Relaxed structures: PtPb

Films of PtPb with (11-20) faces were cut to different thicknesses. Each has the bulk's composition, and bare surfaces. The in-plane lattice was held at the bulk's, and all atoms relaxed.

The (11-20) surface of PtPb (P63/mmc), 4.3 Å film, relaxed in PBEsol (GPAW):
8
Lattice="5.4722 0 0 0 7.4295 0 0 0 15.1522" pbc="T T F"
Pb 4.104 1.857 6.041
Pb 1.368 5.572 6.041
Pt 0 0 7.576
Pt 2.736 0 7.576
Pt 0 3.715 7.576
Pt 2.736 3.715 7.576
Pb 1.368 1.857 9.111
Pb 4.104 5.572 9.111

The (11-20) surface of PtPb (P63/mmc), 6.5 Å film, relaxed in PBEsol (GPAW):
12
Lattice="5.4722 0 0 0 7.4295 0 0 0 17.3044" pbc="T T F"
Pb 4.104 1.308 6.512
Pb 1.368 6.121 6.512
Pt 0 3.715 6.667
Pt 2.736 3.715 6.667
Pt 0 0 8.652
Pt 2.736 0 8.652
Pb 1.368 2.426 8.652
Pb 4.104 5.004 8.652
Pt 0 3.715 10.638
Pt 2.736 3.715 10.638
Pb 4.104 1.308 10.792
Pb 1.368 6.121 10.792

The (11-20) surface of PtPb (P63/mmc), 8.6 Å film, relaxed in PBEsol (GPAW):
16
Lattice="5.4722 0 0 0 7.4295 0 0 0 19.4566" pbc="T T F"
Pb 4.104 1.342 6.356
Pb 1.368 6.087 6.356
Pt 0 3.715 6.826
Pt 2.736 3.715 6.826
Pt 0 0 8.447
Pt 2.736 0 8.447
Pb 1.368 2.441 8.803
Pb 4.104 4.988 8.803
Pb 4.104 1.273 10.654
Pb 1.368 6.156 10.654
Pt 0 3.715 11.009
Pt 2.736 3.715 11.009
Pt 0 0 12.63
Pt 2.736 0 12.63
Pb 1.368 2.372 13.101
Pb 4.104 5.057 13.101
